Relaxed structures: Si2C

Films of Si2C with (110) faces were cut to different thicknesses. Each has the bulk's composition, and bare surfaces. The in-plane lattice was held at the bulk's, and all atoms relaxed.

Si2C (I41/amd), relaxed in r2SCAN-L (VASP):
{"group": "I4_1/amd", "origin": 2, "cell": {"a": 3.313, "c": 14.324}, "sites": [["C", "4b", 0, 0.25, 0.375], ["Si", "8e", 0, 0.25, 0.0535]]}

The (110) surface of Si2C (I41/amd), 4.6 Å film, relaxed in r2SCAN (our DFT code):
12
Lattice="4.6841 0 0 -2.3421 7.1623 0 0 0 16.4435" pbc="T T F"
Si 3.58 0.589 6.555
Si -1.238 6.574 6.555
C 1.171 3.581 6.801
Si -0.162 2.601 7.358
Si 2.504 4.561 7.358
C 2.342 0 7.876
C -1.171 3.581 8.567
Si 1.333 0.98 9.085
Si 1.009 6.182 9.085
C 0 0 9.643
Si 2.275 2.992 9.888
Si 0.067 4.17 9.888

The (110) surface of Si2C (I41/amd), 4.6 Å film, relaxed in PBEsol (our DFT code):
12
Lattice="4.5975 0 0 -2.2988 7.3199 0 0 0 16.4435" pbc="T T F"
Si 3.52 0.602 6.589
Si -1.222 6.718 6.589
C 1.149 3.66 6.728
Si -0.135 2.64 7.352
Si 2.433 4.68 7.352
C 2.299 0 7.915
C -1.149 3.66 8.528
Si 1.284 1.02 9.091
Si 1.015 6.3 9.091
C 0 0 9.716
Si 2.227 3.058 9.854
Si 0.072 4.262 9.854

The (110) surface of Si2C (I41/amd), 5.7 Å film, relaxed in r2SCAN (our DFT code):
15
Lattice="4.6841 0 0 -2.3421 7.1623 0 0 0 17.5913" pbc="T T F"
Si 3.783 0.756 6.676
C 1.171 3.581 6.732
Si -1.441 6.406 6.676
Si -0.052 2.684 7.559
Si 2.394 4.478 7.559
C 2.342 0 7.653
Si 1.171 0.978 8.796
C -1.171 3.581 8.796
Si 1.171 6.184 8.796
C 0 0 9.938
Si 2.394 2.684 10.032
Si -0.052 4.478 10.032
Si 3.243 0.756 10.915
C 1.171 3.581 10.86
Si -0.901 6.406 10.915

The (110) surface of Si2C (I41/amd), 5.7 Å film, relaxed in PBEsol (our DFT code):
15
Lattice="4.5975 0 0 -2.2988 7.3199 0 0 0 17.5913" pbc="T T F"
Si 3.721 0.783 6.691
C 1.149 3.66 6.697
Si -1.422 6.537 6.691
Si -0.039 2.742 7.566
Si 2.338 4.578 7.566
C 2.299 0 7.66
Si 1.149 0.995 8.796
C -1.149 3.66 8.796
Si 1.149 6.325 8.796
C 0 0 9.931
Si 2.338 2.742 10.026
Si -0.039 4.578 10.026
Si 3.175 0.783 10.9
C 1.149 3.66 10.894
Si -0.876 6.537 10.9

The (110) surface of Si2C (I41/amd), 6.9 Å film, relaxed in r2SCAN (our DFT code):
18
Lattice="4.6841 0 0 -2.3421 7.1623 0 0 0 18.7392" pbc="T T F"
Si 3.766 0.773 6.738
C 1.171 3.581 6.674
Si -1.424 6.389 6.738
Si -0.05 2.72 7.53
Si 2.392 4.442 7.53
C 2.342 0 7.734
Si 1.112 0.999 8.773
C -1.171 3.581 8.79
Si 1.23 6.164 8.773
C 0 0 9.949
Si 2.401 2.582 9.966
Si -0.059 4.58 9.966
C 1.171 3.581 11.005
Si 3.563 0.861 11.209
Si -1.221 6.301 11.209
Si -0.253 2.808 12.001
Si 2.595 4.355 12.001
C 2.342 0 12.065

The (110) surface of Si2C (I41/amd), 6.9 Å film, relaxed in PBEsol (our DFT code):
18
Lattice="4.5975 0 0 -2.2988 7.3199 0 0 0 18.7392" pbc="T T F"
C 1.149 3.66 6.618
Si 3.705 0.798 6.766
Si -1.406 6.522 6.766
Si -0.033 2.779 7.524
Si 2.331 4.541 7.524
C 2.299 0 7.759
Si 1.085 1.016 8.79
C -1.149 3.66 8.772
Si 1.214 6.304 8.79
Si 2.363 2.644 9.949
Si -0.065 4.676 9.949
C 0 0 9.967
C 1.149 3.66 10.98
Si 3.481 0.881 11.215
Si -1.182 6.439 11.215
Si -0.257 2.862 11.973
Si 2.555 4.458 11.973
C 2.299 0 12.121

The (110) surface of Si2C (I41/amd), 8.0 Å film, relaxed in r2SCAN (our DFT code):
21
Lattice="4.6841 0 0 -2.3421 7.1623 0 0 0 19.887" pbc="T T F"
Si 3.76 0.777 6.719
C 1.171 3.581 6.694
Si -1.418 6.385 6.719
Si -0.073 2.725 7.518
Si 2.415 4.437 7.518
C 2.342 0 7.746
Si 1.084 1.009 8.747
Si 1.258 6.153 8.747
C -1.171 3.581 8.825
C 0 0 9.944
Si 2.342 2.585 9.944
Si 0 4.578 9.944
Si 3.6 1.009 11.14
C 1.171 3.581 11.062
Si -1.258 6.153 11.14
C 2.342 0 12.141
Si 0.073 2.725 12.369
Si 2.269 4.437 12.369
Si 0.924 0.777 13.168
C -1.171 3.581 13.193
Si 1.418 6.385 13.168

The (110) surface of Si2C (I41/amd), 8.0 Å film, relaxed in PBEsol (our DFT code):
21
Lattice="4.5975 0 0 -2.2988 7.3199 0 0 0 19.887" pbc="T T F"
C 1.149 3.66 6.647
Si 3.696 0.803 6.74
Si -1.397 6.517 6.74
Si -0.059 2.785 7.521
Si 2.357 4.535 7.521
C 2.299 0 7.77
Si 1.058 1.03 8.757
C -1.149 3.66 8.821
Si 1.241 6.29 8.757
C 0 0 9.944
Si 2.299 2.651 9.944
Si 0 4.669 9.944
Si 3.54 1.03 11.13
C 1.149 3.66 11.066
Si -1.241 6.29 11.13
C 2.299 0 12.117
Si 0.059 2.785 12.366
Si 2.24 4.535 12.366
Si 0.901 0.803 13.147
Si 1.397 6.517 13.147
C -1.149 3.66 13.24
